Relaxed structures: TlGa3Ge4Te4

Sheets with different numbers of (100) layers were taken from layered TlGa3Ge4Te4, stacked as in the bulk. Indices refer to the conventional cell of the ordered crystal (Cm). On the hexagonal axes of the simpler crystal in which Ga and Tl aren't told apart, (100) is of the type {0001}. Each sheet stands free in vacuum, and its atoms and in-plane lattice relaxed.

A sheet of TlGa3Ge4Te4 (Cm), 1 layer, relaxed in PBE+D3(BJ):
12
Lattice="7.1152 0 0 0 4.123 0 0 0 21.5926" pbc="T T F"
Te 7.014 0 6.503
Te 3.649 2.062 6.672
Ga 4.785 0 7.917
Tl 1.131 2.062 8.091
Ge 4.774 0 10.402
Ge 1.177 2.062 10.722
Ge 5.87 2.062 11.326
Ge 2.446 0 11.359
Ga 2.418 0 13.811
Ga 5.879 2.062 13.773
Te 7.112 0 14.978
Te 3.553 2.062 15.111

A sheet of TlGa3Ge4Te4 (Cm), 2 layers, relaxed in PBE+D3(BJ):
24
Lattice="7.1174 0 0 0 4.1258 0 0 0 33.2767" pbc="T T F"
Te 7.014 0 6.493
Te 3.651 2.063 6.679
Ga 4.791 0 7.919
Tl 1.125 2.063 8.083
Ge 4.78 0 10.406
Ge 1.177 2.063 10.715
Ge 2.444 0 11.342
Ge 5.876 2.063 11.329
Ga 2.415 0 13.791
Ga 5.887 2.063 13.777
Te 0.006 0 14.983
Te 3.545 2.063 15.088
Te 5.9 2.063 18.197
Te 2.528 0 18.358
Ga 3.664 2.063 19.605
Tl 0.014 0 19.784
Ge 3.656 2.063 22.09
Ge 0.06 0 22.417
Ge 4.753 0 23.011
Ge 1.328 2.063 23.048
Ga 4.761 0 25.459
Ga 1.301 2.063 25.501
Te 5.995 2.063 26.664
Te 2.435 0 26.799
